Relaxed structures from a DFT study of ZnO (P63mc) with Mo on 2.08% of the Zn sites (8.8×10²⁰ cm⁻³); periodic array of neutral dopants, at the undoped r2SCAN lattice

They can include metastable forms, forms that only their symmetry keeps from distorting, and reference structures, such as a clean host or a free molecule. Many lattices were held, and may come from another functional.

A doped cell (1 Mo, 48 O and 47 Zn atoms, net moment 2 μB), relaxed in r2SCAN on the undoped crystal's lattice:
96
Lattice="0 0 -10.4233 -9.7064 -5.604 0 -9.7064 5.604 0" pbc="T T T"
Zn -13.014 -3.664 -10.38
Zn -9.634 -3.664 -10.38
Zn -17.696 -0.908 -10.38
Zn -4.952 -0.908 -10.38
Zn -12.969 1.769 -10.38
Zn -9.68 1.769 -10.38
O -1.618 -0.934 -8.682
O -6.475 -3.738 -8.463
O -14.56 -0.934 -8.461
O -11.324 -0.93 -8.463
O -8.089 -0.934 -8.461
O -6.467 1.866 -8.463
O -9.717 -3.748 -8.432
O -4.838 -0.937 -8.432
O -12.937 1.883 -8.432
O -9.712 1.883 -8.432
O -3.225 1.856 -8.432
O -8.104 4.667 -8.432
Zn -8.079 -4.664 -7.803
Zn -12.94 -1.857 -7.819
Zn -9.709 -1.857 -7.819
Zn -6.479 -1.875 -7.819
Zn -3.232 -1.866 -7.793
Zn -14.57 0.93 -7.819
Zn -11.324 0.922 -7.803
Zn -8.078 0.93 -7.819
Zn -4.863 0.94 -7.803
Zn -1.618 0.93 -7.793
Zn -9.71 3.738 -7.793
Zn -6.463 3.729 -7.819
O -12.94 -1.869 -5.85
O -9.708 -1.869 -5.85
O -6.469 -1.869 -5.85
O -14.559 0.936 -5.85
O -8.089 0.936 -5.85
O -6.473 3.735 -5.85
O -8.083 -4.667 -5.838
O -3.202 -1.849 -5.816
O -11.324 0.928 -5.838
O -4.858 0.937 -5.838
O -1.618 0.896 -5.816
O -9.74 3.755 -5.816
Zn -9.695 -3.728 -5.234
Zn -6.464 -3.732 -5.219
Zn -17.783 -0.928 -5.234
Zn -14.56 -0.934 -5.23
Zn -11.324 -0.941 -5.219
Zn -8.089 -0.934 -5.23
Zn -4.866 -0.928 -5.234
Zn -12.943 1.854 -5.234
Zn -9.706 1.854 -5.234
Zn -6.477 1.872 -5.219
Zn -3.247 1.876 -5.234
Zn -1.618 -0.934 -5.1
O -14.56 -0.934 -3.253
O -8.089 -0.934 -3.253
O -12.96 -3.723 -3.244
O -9.689 -3.723 -3.244
O -6.469 -3.735 -3.241
O -17.775 -0.925 -3.244
O -11.324 -0.937 -3.241
O -4.873 -0.925 -3.244
O -12.944 1.846 -3.244
O -9.704 1.846 -3.244
O -6.473 1.869 -3.241
O -1.618 -0.934 -2.961
Zn -11.324 -4.572 -2.699
Zn -3.32 -1.917 -2.699
Zn -9.621 3.687 -2.699
Zn -8.077 -4.664 -2.621
Zn -16.157 -1.873 -2.627
Zn -6.491 -1.873 -2.627
Zn -12.947 -1.848 -2.627
Zn -9.701 -1.848 -2.627
Zn -14.574 0.919 -2.627
Zn -11.324 0.921 -2.621
Zn -8.074 0.919 -2.627
Zn -4.864 0.94 -2.621
O -8.114 -4.685 -0.635
O -11.324 -4.646 -0.609
O -12.935 -1.857 -0.645
O -9.713 -1.857 -0.645
O -6.477 -1.88 -0.645
O -3.256 -1.88 -0.609
O -14.573 0.934 -0.645
O -8.075 0.934 -0.645
O -4.828 0.919 -0.635
O -11.324 0.964 -0.635
O -9.686 3.724 -0.609
O -6.464 3.724 -0.645
Mo -1.618 -0.934 -0.277
Zn -6.481 -3.742 -0.008
Zn -14.56 -0.934 -0.009
Zn -11.324 -0.922 -0.008
Zn -8.089 -0.934 -0.009
Zn -6.461 1.862 -0.008
